Monoclinic K2Na5AgSe4 from first principles

This crystal was derived from KAg3Se2 (C2/m) by replacing 83.3% of the Ag by Na in an ordered pattern.

The geometry is from PBE (VASP, 450 eV cutoff) under symmetry constraints. Values from the machine-learned potential SevenNet-0 follow a separate relaxation.

Computing times, on virtual CPUs of a shared server
Method | k-points | One run
PBE (VASP) | 5×5×3 | 5.3 min on 1 CPU
SevenNet-0 | n/a | under 1 s on 1 CPU
One run is the wall time to compute the 12-atom cell from scratch, at fixed geometry with those k-points, plus any analysis of its bands, orbitals and charges, which differs between methods.

An atom moved by 1.7 Å as the cell relaxed, so its bonds may not be those that it was built with. The cell's proportions changed by 29% as it relaxed.

Monoclinic, Cm (No. 8), with a = 17.647 Å, b = 4.542 Å, c = 8.900 Å, β = 113.0°
K 2a (0.9060, 0, 0.873), 2a (0.1126, 0, 0.150)
Se 2a (0.5005, 0, 0.702), 2a (0.4927, 0, 0.198), 2a (0.7673, 0, 0.258), 2a (0.2333, 0, 0.736)
Na 2a (0.9504, 0, 0.358), 2a (0.3218, 0, 0.114), 2a (0.6866, 0, 0.899), 2a (0.3195, 0, 0.493), 2a (0.6340, 0, 0.509)
Ag 2a (0.0752, 0, 0.708)

Property | PBE | SevenNet-0
Band gap (eV) | 1.00 | n/a
Formation energy (eV/atom) | −0.936 | −0.961
Volume per atom (Å³) | 27.37 | 27.19
Bulk modulus (GPa) | n/a | 22
Harmonic-mean electron mass (m_e) | 0.194 | n/a
Harmonic-mean hole mass (m_e) | 1.32 | n/a

In PBE the gap is indirect; the valence edge is mainly Se p.

At 0 K, SevenNet-0 finds no imaginary vibration in a supercell of 48 atoms.